Crystal record: Nb3V2N5 (Amm2)

The starting structure is that of NbN (P-6m2), with 2/5 of the Nb replaced by V in one ordered arrangement.

PBEsol: plane-wave DFT (VASP), gave the structure
PET-OMat-S: machine-learned potential, relaxed for itself

Computing times, on virtual CPUs of a shared server
Method | k-points | One run
PBEsol (VASP) | 12×7×7 | 3.3 min on 6 CPUs
LAK (VASP) | 12×7×7 | 12 min on 6 CPUs
PET-OMat-S | n/a | under 1 s on 1 CPU
One run is the wall time to compute the 10-atom cell from scratch, at fixed geometry with those k-points, plus any analysis of its bands, orbitals and charges, which differs between methods.

The density of states is a broadened average over interpolated bands, and can be 20% or more from the value at the Fermi level itself.

The crystal is orthorhombic (Amm2). Its primitive cell in POSCAR format:
Nb3V2N5
1.0
0 0 -2.7718
2.4696 7.1359 0
2.4696 -7.1359 0
N V Nb
5 2 3
Direct
0 0.8552 0.0544
0 0.2774 0.6689
0 0.6689 0.2774
0 0.0544 0.8552
0 0.4769 0.4769
0.5 0.7309 0.5348
0.5 0.5348 0.7309
0.5 0.9336 0.3334
0.5 0.3334 0.9336
0.5 0.1345 0.1345

Property | PBEsol | PET-OMat-S
Formation energy (eV/atom) | −1.328 | −1.117
Volume per atom (Å³) | 9.77 | 10.16
Bulk modulus (GPa) | n/a | 319
Density of states at E_F (states/eV per atom) | 0.15 | n/a

It has no band gap in PBEsol, and the states at the Fermi level are mainly V d and Nb d.

At 0 K, PET-OMat-S finds no imaginary vibration in a supercell of 40 atoms.